Orthorhombic Ca2Zn3O5 from first principles

Ca2Zn3O5 was built from Ca2Cu3O5 (Immm; itself made from Sr2Cu3O5 by substitution) by replacing Cu by Zn.

Method
We optimised the atoms and lattice with plane-wave PBE in VASP, keeping the symmetry. For comparison we relaxed it with the machine-learned potential CHGNet 0.3.0.

Computing times, on virtual CPUs of a shared server
Method | k-points | One run
PBE (VASP) | 9×9×9 | 2.5 min on 8 CPUs
CHGNet 0.3.0 | n/a | under 1 s on 1 CPU
One run is the wall time to compute the 10-atom cell from scratch, at fixed geometry with those k-points, plus any analysis of its bands, orbitals and charges, which differs between methods.

A machine-learned potential finds that this structure, once disturbed, distorts and gains at least 66 meV per atom.

Properties
Method | Band gap (eV) | Formation energy (eV/atom) | Volume per atom (Å³) | Harmonic-mean electron mass (m_e)
PBE | 0.53 | −1.882 | 12.37 | 0.279
CHGNet 0.3.0 | n/a | n/a | 12.25 | n/a

In PBE the gap is indirect; the valence edge is mainly O p; the conduction edge is mainly Zn s and O s.

Stability
At 0 K, CHGNet 0.3.0 finds it unstable, with imaginary vibration at the zone centre (down to 184i cm⁻¹).

Structure
The crystal is orthorhombic (Immm). Its primitive cell in fractional coordinates:
a, b, c = 3.206, 4.243, 9.477 Å; α, β, γ = 102.93°, 99.74°, 90°
O 0.8945 0.8945 0.7889
O 0.1055 0.1055 0.2111
O 0 0.5 0
O 0.2133 0.7133 0.4266
O 0.7867 0.2867 0.5734
Ca 0.6031 0.6031 0.2062
Ca 0.3969 0.3969 0.7938
Zn 0 0 0
Zn 0.2144 0.2144 0.4288
Zn 0.7856 0.7856 0.5712

Ca has 8 O at 2.47 to 2.66 Å.